Relaxed structures: IrCu3

In IrCu3 at 4 GPa, every Cu atom was replaced by Fe, Ru or Ag. Each began in the structure of IrCu3, and the atoms and the lattice relaxed at 4 GPa within its symmetry.

IrFe3 (Cmmm), at 4 GPa, spin-polarized, relaxed in r2SCAN (VASP):
{"group": "Cmmm", "cell": {"a": 2.842, "b": 4.33, "c": 8.213}, "sites": [["Fe", "2d", 0, 0, 0.5], ["Fe", "4l", 0, 0.5, 0.2604], ["Ir", "2a", 0, 0, 0]]}

IrFe3 (Cmmm), at 4 GPa, spin-polarized, relaxed in PBEsol (VASP):
{"group": "Cmmm", "cell": {"a": 2.778, "b": 4.283, "c": 8.126}, "sites": [["Fe", "2d", 0, 0, 0.5], ["Fe", "4l", 0, 0.5, 0.263], ["Ir", "2a", 0, 0, 0]]}

IrRu3 (Cmmm), at 4 GPa, spin-polarized, relaxed in r2SCAN (VASP):
{"group": "Cmmm", "cell": {"a": 2.708, "b": 4.579, "c": 9.161}, "sites": [["Ir", "2a", 0, 0, 0], ["Ru", "2d", 0, 0, 0.5], ["Ru", "4l", 0, 0.5, 0.2527]]}

IrRu3 (Cmmm), at 4 GPa, spin-polarized, relaxed in PBEsol (VASP):
{"group": "Cmmm", "cell": {"a": 2.683, "b": 4.548, "c": 9.086}, "sites": [["Ir", "2a", 0, 0, 0], ["Ru", "2d", 0, 0, 0.5], ["Ru", "4l", 0, 0.5, 0.2532]]}

IrAg3 (Cmmm), at 4 GPa, relaxed in r2SCAN (VASP):
{"group": "Cmmm", "cell": {"a": 2.818, "b": 4.702, "c": 9.667}, "sites": [["Ag", "2d", 0, 0, 0.5], ["Ag", "4l", 0, 0.5, 0.2479], ["Ir", "2a", 0, 0, 0]]}

IrAg3 (Cmmm), at 4 GPa, relaxed in PBEsol (VASP):
{"group": "Cmmm", "cell": {"a": 2.796, "b": 4.661, "c": 9.547}, "sites": [["Ag", "2d", 0, 0, 0.5], ["Ag", "4l", 0, 0.5, 0.2483], ["Ir", "2a", 0, 0, 0]]}
